CsRbS (P42/mmc)

The starting structure is a calculated one from the Open Quantum Materials Database.

Method
HSE06: hybrid DFT (VASP), gave the structure
r2SCAN: meta-GGA DFT (VASP), relaxed for itself

Computing times, on virtual CPUs of a shared AMD EPYC server
Method | k-points | One run
HSE06 (VASP) | 3×3×2 | 6.4 min on 2 CPUs
r2SCAN (VASP) | 5×5×3 | 1.9 min on 1 CPU
mBJ (VASP) | 5×5×3 | 3.9 min on 1 CPU
M08-SO (VASP) | 3×3×2 | 2.8 min on 4 CPUs
One run is the wall time to compute the 6-atom cell from scratch, at fixed geometry with those k-points, plus any analysis of its bands, orbitals and charges, which differs between methods. Semilocal runs correct the energies, forces and stresses of HSE06 (VASP) for a coarse k-mesh, and a single run's time leaves them out.

The formation energy's elemental references include the S8 molecule. For the thermal conductivity, force constants were fitted to randomly displaced supercells, with k-meshes of their own, for the phonons' Boltzmann equation with three-phonon, four-phonon and isotope scattering. The crystal is perfect, ordered and at its 0 K volume, and conduction and scattering by electrons are left out. With r2SCAN or PBEsol, half of about 90 measured crystals came within a fifth and nine in ten within a factor of 2, not counting the softest and most anharmonic, for which no value is given. Heat that tunnels between modes is added, by Wigner's formula. Where no program gave Born charges under r2SCAN, PBEsol's were used, which in eleven tests changed a value by up to 4%. Where vibrations are sensitive to thermal motion, as here, PBEsol has typically come out a sixth too low. A random alloy can conduct several times less than an ordered one, and tens of times less if its masses differ widely. The HSE06 k-mesh is coarse, which can put its gap about 0.05 eV off.

Structure
{"space_group": "P42/mmc (No. 131)", "abc_angstrom": [5.655, 5.655, 7.999], "angles": [90, 90, 90], "sites": [["S", "2c", 0, 0.5, 0], ["Rb", "2f", 0.5, 0.5, 0.25], ["Cs", "2e", 0, 0, 0.25]]}

Stability
At 0 K, HSE06 finds no imaginary vibration at the zone centre.

Properties
Property | Method and value
Band gap (eV) | HSE06 gives 2.69, r2SCAN gives 2.12
Formation energy (eV/atom) | HSE06 gives −1.067, r2SCAN gives −1.211
Volume per atom (Å³) | HSE06 gives 42.63, r2SCAN gives 42.52
Mean lattice thermal conductivity at 300 K (W/(m K)) | r2SCAN gives 1.07

In HSE06 the gap is indirect. mBJ in the program VASP disagrees on the band gap, giving 4.23 eV. LDA in the program GPAW disagrees on the volume per atom, giving 38.30 Å³.